Relaxed structures: Ba2PbHfO6

In Ba2PbHfO6, one Pb atom in 4 was replaced by Sb or Ta. All runs used one cell of 40 atoms, in which the atoms and the lattice relaxed.

Ba2PbHfO6 (Fm-3m), relaxed in r2SCAN (VASP):
{"group": "Fm-3m", "cell": {"a": 8.446}, "sites": [["Ba", "8c", 0.25, 0.25, 0.25], ["Hf", "4a", 0, 0, 0], ["O", "24e", 0, 0, 0.2441], ["Pb", "4b", 0, 0, 0.5]]}

Sb substituting for Pb in Ba2PbHfO6 (Fm-3m), 1 in 4, relaxed in r2SCAN (VASP):
{"group": "Pm-3m", "cell": {"a": 8.445}, "sites": [["Ba", "8g", 0.2519, 0.2519, 0.2519], ["Hf", "1b", 0.5, 0.5, 0.5], ["Hf", "3d", 0, 0, 0.5], ["O", "6e", 0, 0, 0.2402], ["O", "6f", 0.2577, 0.5, 0.5], ["O", "12h", 0, 0.2395, 0.5], ["Pb", "3c", 0, 0.5, 0.5], ["Sb", "1a", 0, 0, 0]]}

Sb substituting for Pb in Ba2PbHfO6 (Fm-3m), 1 in 4, relaxed in PBEsol (VASP):
{"group": "Pm-3m", "cell": {"a": 8.411}, "sites": [["Ba", "8g", 0.252, 0.252, 0.252], ["Hf", "1b", 0.5, 0.5, 0.5], ["Hf", "3d", 0, 0, 0.5], ["O", "6e", 0, 0, 0.2426], ["O", "6f", 0.2577, 0.5, 0.5], ["O", "12h", 0, 0.24, 0.5], ["Pb", "3c", 0, 0.5, 0.5], ["Sb", "1a", 0, 0, 0]]}

Ta substituting for Pb in Ba2PbHfO6 (Fm-3m), 1 in 4, relaxed in r2SCAN (VASP):
{"group": "Pm-3m", "cell": {"a": 8.447}, "sites": [["Ba", "8g", 0.2518, 0.2518, 0.2518], ["Hf", "1b", 0.5, 0.5, 0.5], ["Hf", "3d", 0, 0, 0.5], ["O", "6e", 0, 0, 0.2401], ["O", "6f", 0.2578, 0.5, 0.5], ["O", "12h", 0, 0.2396, 0.5], ["Pb", "3c", 0, 0.5, 0.5], ["Ta", "1a", 0, 0, 0]]}

Ta substituting for Pb in Ba2PbHfO6 (Fm-3m), 1 in 4, relaxed in PBEsol (VASP):
{"group": "Pm-3m", "cell": {"a": 8.411}, "sites": [["Ba", "8g", 0.2518, 0.2518, 0.2518], ["Hf", "1b", 0.5, 0.5, 0.5], ["Hf", "3d", 0, 0, 0.5], ["O", "6e", 0, 0, 0.2406], ["O", "6f", 0.2578, 0.5, 0.5], ["O", "12h", 0, 0.2398, 0.5], ["Pb", "3c", 0, 0.5, 0.5], ["Ta", "1a", 0, 0, 0]]}
